Relaxed structures: Ga3AsSb2

In Ga3AsSb2, every Sb atom was replaced by N or Bi. Each began in the structure of Ga3AsSb2, and the atoms and the lattice relaxed within its symmetry.

Ga3AsSb2 (P3m1), relaxed in r2SCAN (our DFT code):
{"group": "P3m1", "cell": {"a": 4.233, "c": 10.366}, "sites": [["As", "1a", 0, 0, 0.916], ["Ga", "1a", 0, 0, 0.6789], ["Ga", "1b", "1/3", "2/3", 0.9878], ["Ga", "1c", "2/3", "1/3", 0.334], ["Sb", "1b", "1/3", "2/3", 0.2443], ["Sb", "1c", "2/3", "1/3", 0.5891]]}

Ga3AsSb2 (P3m1), relaxed in LDA (VASP):
{"group": "P3m1", "cell": {"a": 4.186, "c": 10.249}, "sites": [["As", "1a", 0, 0, 0.9166], ["Ga", "1a", 0, 0, 0.6793], ["Ga", "1b", "1/3", "2/3", 0.9873], ["Ga", "1c", "2/3", "1/3", 0.334], ["Sb", "1b", "1/3", "2/3", 0.2438], ["Sb", "1c", "2/3", "1/3", 0.5889]]}

Ga3AsSb2 (P3m1), relaxed in optPBE-vdW (VASP):
{"group": "P3m1", "cell": {"a": 4.312, "c": 10.553}, "sites": [["As", "1a", 0, 0, 0.9162], ["Ga", "1a", 0, 0, 0.6788], ["Ga", "1b", "1/3", "2/3", 0.9877], ["Ga", "1c", "2/3", "1/3", 0.334], ["Sb", "1b", "1/3", "2/3", 0.2443], ["Sb", "1c", "2/3", "1/3", 0.589]]}

Ga3AsSb2 (P3m1), relaxed in r2SCAN+D3(BJ) (our DFT code):
{"group": "P3m1", "cell": {"a": 4.211, "c": 10.314}, "sites": [["As", "1a", 0, 0, 0.9162], ["Ga", "1a", 0, 0, 0.679], ["Ga", "1b", "1/3", "2/3", 0.9877], ["Ga", "1c", "2/3", "1/3", 0.334], ["Sb", "1b", "1/3", "2/3", 0.2441], ["Sb", "1c", "2/3", "1/3", 0.589]]}

Ga3AsSb2 (P3m1), relaxed in HSE06 (our DFT code):
{"group": "P3m1", "cell": {"a": 4.24, "c": 10.381}, "sites": [["As", "1a", 0, 0, 0.9161], ["Ga", "1a", 0, 0, 0.6788], ["Ga", "1b", "1/3", "2/3", 0.9879], ["Ga", "1c", "2/3", "1/3", 0.334], ["Sb", "1b", "1/3", "2/3", 0.2443], ["Sb", "1c", "2/3", "1/3", 0.5889]]}

Ga3AsN2 (P3m1), relaxed in r2SCAN (our DFT code):
{"group": "P3m1", "cell": {"a": 3.434, "c": 8.64}, "sites": [["As", "1a", 0, 0, 0.9099], ["Ga", "1a", 0, 0, 0.6271], ["Ga", "1b", "1/3", "2/3", 0.0455], ["Ga", "1c", "2/3", "1/3", 0.3355], ["N", "1b", "1/3", "2/3", 0.2702], ["N", "1c", "2/3", "1/3", 0.5618]]}

Ga3AsN2 (P3m1), relaxed in optPBE-vdW (VASP):
{"group": "P3m1", "cell": {"a": 3.484, "c": 8.83}, "sites": [["As", "1a", 0, 0, 0.9095], ["Ga", "1a", 0, 0, 0.6253], ["Ga", "1b", "1/3", "2/3", 0.0477], ["Ga", "1c", "2/3", "1/3", 0.3361], ["N", "1b", "1/3", "2/3", 0.2703], ["N", "1c", "2/3", "1/3", 0.5611]]}

Ga3AsN2 (P3m1), relaxed in HSE06 (our DFT code):
{"group": "P3m1", "cell": {"a": 3.427, "c": 8.681}, "sites": [["As", "1a", 0, 0, 0.9091], ["Ga", "1a", 0, 0, 0.6258], ["Ga", "1b", "1/3", "2/3", 0.0474], ["Ga", "1c", "2/3", "1/3", 0.3359], ["N", "1b", "1/3", "2/3", 0.2705], ["N", "1c", "2/3", "1/3", 0.5613]]}

Ga3AsBi2 (P3m1), relaxed in r2SCAN (our DFT code):
{"group": "P3m1", "cell": {"a": 4.334, "c": 10.642}, "sites": [["As", "1a", 0, 0, 0.9161], ["Bi", "1b", "1/3", "2/3", 0.2412], ["Bi", "1c", "2/3", "1/3", 0.5908], ["Ga", "1a", 0, 0, 0.6849], ["Ga", "1b", "1/3", "2/3", 0.9826], ["Ga", "1c", "2/3", "1/3", 0.3344]]}

Ga3AsBi2 (P3m1), relaxed in LDA (VASP):
{"group": "P3m1", "cell": {"a": 4.276, "c": 10.53}, "sites": [["As", "1a", 0, 0, 0.9169], ["Bi", "1b", "1/3", "2/3", 0.2403], ["Bi", "1c", "2/3", "1/3", 0.5904], ["Ga", "1a", 0, 0, 0.6857], ["Ga", "1b", "1/3", "2/3", 0.982], ["Ga", "1c", "2/3", "1/3", 0.3347]]}

Ga3AsBi2 (P3m1), relaxed in optPBE-vdW (VASP):
{"group": "P3m1", "cell": {"a": 4.414, "c": 10.871}, "sites": [["As", "1a", 0, 0, 0.9165], ["Bi", "1b", "1/3", "2/3", 0.2406], ["Bi", "1c", "2/3", "1/3", 0.5904], ["Ga", "1a", 0, 0, 0.6859], ["Ga", "1b", "1/3", "2/3", 0.982], ["Ga", "1c", "2/3", "1/3", 0.3346]]}

Ga3AsBi2 (P3m1), relaxed in r2SCAN+D3(BJ) (our DFT code):
{"group": "P3m1", "cell": {"a": 4.309, "c": 10.586}, "sites": [["As", "1a", 0, 0, 0.9165], ["Bi", "1b", "1/3", "2/3", 0.2409], ["Bi", "1c", "2/3", "1/3", 0.5907], ["Ga", "1a", 0, 0, 0.685], ["Ga", "1b", "1/3", "2/3", 0.9824], ["Ga", "1c", "2/3", "1/3", 0.3344]]}

Ga3AsBi2 (P3m1), relaxed in HSE06 (our DFT code):
{"group": "P3m1", "cell": {"a": 4.338, "c": 10.642}, "sites": [["As", "1a", 0, 0, 0.9165], ["Bi", "1b", "1/3", "2/3", 0.2414], ["Bi", "1c", "2/3", "1/3", 0.5907], ["Ga", "1a", 0, 0, 0.6844], ["Ga", "1b", "1/3", "2/3", 0.9827], ["Ga", "1c", "2/3", "1/3", 0.3343]]}

Ga3AsBi2 (P3m1), held on the lattice of Ga3AsSb2, relaxed in r2SCAN (our DFT code):
{"group": "P3m1", "cell": {"a": 4.233, "c": 10.366}, "sites": [["As", "1a", 0, 0, 0.9177], ["Bi", "1b", "1/3", "2/3", 0.2405], ["Bi", "1c", "2/3", "1/3", 0.5906], ["Ga", "1a", 0, 0, 0.6851], ["Ga", "1b", "1/3", "2/3", 0.9818], ["Ga", "1c", "2/3", "1/3", 0.3343]]}

Ga3AsBi2 (P3m1), held on the lattice of Ga3AsSb2, relaxed in optPBE-vdW (VASP):
{"group": "P3m1", "cell": {"a": 4.312, "c": 10.553}, "sites": [["As", "1a", 0, 0, 0.9183], ["Bi", "1b", "1/3", "2/3", 0.2401], ["Bi", "1c", "2/3", "1/3", 0.5905], ["Ga", "1a", 0, 0, 0.6856], ["Ga", "1b", "1/3", "2/3", 0.9812], ["Ga", "1c", "2/3", "1/3", 0.3343]]}

Ga3AsBi2 (P3m1), held on the lattice of Ga3AsSb2, relaxed in HSE06 (our DFT code):
{"group": "P3m1", "cell": {"a": 4.24, "c": 10.381}, "sites": [["As", "1a", 0, 0, 0.918], ["Bi", "1b", "1/3", "2/3", 0.2405], ["Bi", "1c", "2/3", "1/3", 0.5904], ["Ga", "1a", 0, 0, 0.6849], ["Ga", "1b", "1/3", "2/3", 0.9819], ["Ga", "1c", "2/3", "1/3", 0.3343]]}
